Relaxed structures: CrPtPd6

In CrPtPd6, one Pt atom in 4 was replaced by Ga, Ag or Au. All runs used one cell of 32 atoms, in which the atoms and the lattice relaxed.

Ga substituting for Pt in CrPtPd6 (P4/mmm), 1 in 4, spin-polarized, relaxed in r2SCAN:
{"group": "I4/mmm", "cell": {"a": 7.774, "c": 15.706}, "sites": [["Cr", "4c", 0, 0.5, 0], ["Cr", "4d", 0, 0.5, 0.25], ["Ga", "2a", 0, 0, 0], ["Pd", "8f", 0.25, 0.25, 0.25], ["Pd", "8h", 0.2464, 0.2464, 0], ["Pd", "16n", 0, 0.2497, 0.1245], ["Pd", "16n", 0, 0.2529, 0.3759], ["Pt", "2b", 0, 0, 0.5], ["Pt", "4e", 0, 0, 0.2511]]}

Ga substituting for Pt in CrPtPd6 (P4/mmm), 1 in 4, spin-polarized, relaxed in PBEsol:
{"group": "I4/mmm", "cell": {"a": 7.717, "c": 15.429}, "sites": [["Cr", "4c", 0, 0.5, 0], ["Cr", "4d", 0, 0.5, 0.25], ["Ga", "2a", 0, 0, 0], ["Pd", "8f", 0.25, 0.25, 0.25], ["Pd", "8h", 0.2478, 0.2478, 0], ["Pd", "16n", 0, 0.2519, 0.1241], ["Pd", "16n", 0, 0.2545, 0.3756], ["Pt", "2b", 0, 0, 0.5], ["Pt", "4e", 0, 0, 0.2504]]}

Ga substituting for Pt in CrPtPd6 (P4/mmm), 1 in 4, spin-polarized, relaxed in HSE06:
{"group": "I4/mmm", "cell": {"a": 7.789, "c": 15.781}, "sites": [["Cr", "4c", 0, 0.5, 0], ["Cr", "4d", 0, 0.5, 0.25], ["Ga", "2a", 0, 0, 0], ["Pd", "8f", 0.25, 0.25, 0.25], ["Pd", "8h", 0.2456, 0.2456, 0], ["Pd", "16n", 0, 0.2491, 0.1233], ["Pd", "16n", 0, 0.251, 0.377], ["Pt", "2b", 0, 0, 0.5], ["Pt", "4e", 0, 0, 0.2516]]}

Ag substituting for Pt in CrPtPd6 (P4/mmm), 1 in 4, spin-polarized, relaxed in r2SCAN:
{"group": "I4/mmm", "cell": {"a": 7.808, "c": 15.676}, "sites": [["Ag", "2a", 0, 0, 0], ["Cr", "4c", 0, 0.5, 0], ["Cr", "4d", 0, 0.5, 0.25], ["Pd", "8f", 0.25, 0.25, 0.25], ["Pd", "8h", 0.2471, 0.2471, 0.5], ["Pd", "16n", 0, 0.2518, 0.3742], ["Pd", "16n", 0, 0.2541, 0.1255], ["Pt", "2b", 0, 0, 0.5], ["Pt", "4e", 0, 0, 0.2487]]}

Ag substituting for Pt in CrPtPd6 (P4/mmm), 1 in 4, spin-polarized, relaxed in PBEsol:
{"group": "I4/mmm", "cell": {"a": 7.742, "c": 15.404}, "sites": [["Ag", "2a", 0, 0, 0], ["Cr", "4c", 0, 0.5, 0], ["Cr", "4d", 0, 0.5, 0.25], ["Pd", "8f", 0.25, 0.25, 0.25], ["Pd", "8h", 0.2476, 0.2476, 0.5], ["Pd", "16n", 0, 0.2535, 0.3745], ["Pd", "16n", 0, 0.256, 0.1252], ["Pt", "2b", 0, 0, 0.5], ["Pt", "4e", 0, 0, 0.2487]]}

Ag substituting for Pt in CrPtPd6 (P4/mmm), 1 in 4, spin-polarized, relaxed in HSE06:
{"group": "I4/mmm", "cell": {"a": 7.842, "c": 15.657}, "sites": [["Ag", "2a", 0, 0, 0], ["Cr", "4c", 0, 0.5, 0], ["Cr", "4d", 0, 0.5, 0.25], ["Pd", "8f", 0.25, 0.25, 0.25], ["Pd", "8h", 0.2447, 0.2447, 0.5], ["Pd", "16n", 0, 0.2509, 0.3728], ["Pd", "16n", 0, 0.2545, 0.125], ["Pt", "2b", 0, 0, 0.5], ["Pt", "4e", 0, 0, 0.2486]]}

Au substituting for Pt in CrPtPd6 (P4/mmm), 1 in 4, spin-polarized, relaxed in r2SCAN:
{"group": "I4/mmm", "cell": {"a": 7.802, "c": 15.711}, "sites": [["Au", "2a", 0, 0, 0], ["Cr", "4c", 0, 0.5, 0], ["Cr", "4d", 0, 0.5, 0.25], ["Pd", "8f", 0.25, 0.25, 0.25], ["Pd", "8h", 0.2473, 0.2473, 0.5], ["Pd", "16n", 0, 0.2517, 0.3742], ["Pd", "16n", 0, 0.2544, 0.1259], ["Pt", "2b", 0, 0, 0.5], ["Pt", "4e", 0, 0, 0.2492]]}

Au substituting for Pt in CrPtPd6 (P4/mmm), 1 in 4, spin-polarized, relaxed in PBEsol:
{"group": "I4/mmm", "cell": {"a": 7.741, "c": 15.427}, "sites": [["Au", "2a", 0, 0, 0], ["Cr", "4c", 0, 0.5, 0], ["Cr", "4d", 0, 0.5, 0.25], ["Pd", "8f", 0.25, 0.25, 0.25], ["Pd", "8h", 0.2478, 0.2478, 0.5], ["Pd", "16n", 0, 0.2534, 0.3745], ["Pd", "16n", 0, 0.2563, 0.1257], ["Pt", "2b", 0, 0, 0.5], ["Pt", "4e", 0, 0, 0.2492]]}

Au substituting for Pt in CrPtPd6 (P4/mmm), 1 in 4, spin-polarized, relaxed in HSE06:
{"group": "I4/mmm", "cell": {"a": 7.832, "c": 15.697}, "sites": [["Au", "2a", 0, 0, 0], ["Cr", "4c", 0, 0.5, 0], ["Cr", "4d", 0, 0.5, 0.25], ["Pd", "8f", 0.25, 0.25, 0.25], ["Pd", "8h", 0.245, 0.245, 0.5], ["Pd", "16n", 0, 0.2506, 0.3725], ["Pd", "16n", 0, 0.2545, 0.1253], ["Pt", "2b", 0, 0, 0.5], ["Pt", "4e", 0, 0, 0.249]]}
